Computed properties of Ga2YB3N6 (P3m1)

This crystal was built from Ga2AlB3N6 (P3m1; itself made from GaN by substitution) by replacing Al by Sb, then replacing Sb by Y.

Method
Structure relaxed by PBE in the program Quantum ESPRESSO. Also run on that structure: the hybrid HSE06 (VASP). Relaxed separately: the machine-learned potential PET-MAD-S 1.6.

Computing times, on virtual CPUs of a shared server
Method | k-points | One run
PBE (Quantum ESPRESSO) | 12×12×2 | 3.3 min on 8 CPUs
TPSS (VASP) | 12×12×2 | not given
HSE06 (VASP) | 7×7×1 | not given
PET-MAD-S 1.6 | n/a | under 1 s on 1 CPU
One run is the wall time to compute the 12-atom cell from scratch, at fixed geometry with those k-points, plus any analysis of its bands, orbitals and charges, which differs between methods.

A machine-learned potential finds that this structure, once disturbed, distorts and gains at least 506 meV per atom. The HSE06 k-mesh misses a band edge, which was reached by a step of 0.09 eV along the PBE bands. In PBE, the valence edge lies off the points of symmetry and was only roughly located, which at times puts the hole mass 10% or more off.

Structure
The crystal is trigonal (P3m1). Its primitive cell in POSCAR format:
Ga2YB3N6
1.0
2.9696 0 0
-1.4848 2.5718 0
0 0 15.1066
B N Y Ga
3 6 1 2
Direct
0.6667 0.3333 0.694
0 0 0.8317
0.6667 0.3333 0.9691
0 0 0.2951
0.6667 0.3333 0.0673
0 0 0.6597
0.6667 0.3333 0.4773
0 0 0.9337
0.6667 0.3333 0.7962
0 0 0.1467
0.6667 0.3333 0.3495
0 0 0.5298

Y has 4 N at 2.09 to 2.24 Å; Ga has 4 N at 1.89 to 1.96 Å; B has 4 N at 1.48 to 1.80 Å.

Stability
At 0 K, PET-MAD-S 1.6 finds it unstable, with imaginary vibration at the zone centre (down to 49i cm⁻¹).

Properties
Band gap (eV): PBE gives 0.89, HSE06 gives 1.96
Formation energy (eV/atom): PBE gives −0.331, PET-MAD-S 1.6 gives −0.499
Volume per atom (Å³): PBE gives 9.61, PET-MAD-S 1.6 gives 9.50
Harmonic-mean electron mass (m_e): PBE gives 1.887
Harmonic-mean hole mass (m_e): PBE gives 0.60

In PBE the gap is indirect; the valence edge is mainly N p; the conduction edge is mainly Y d and N p.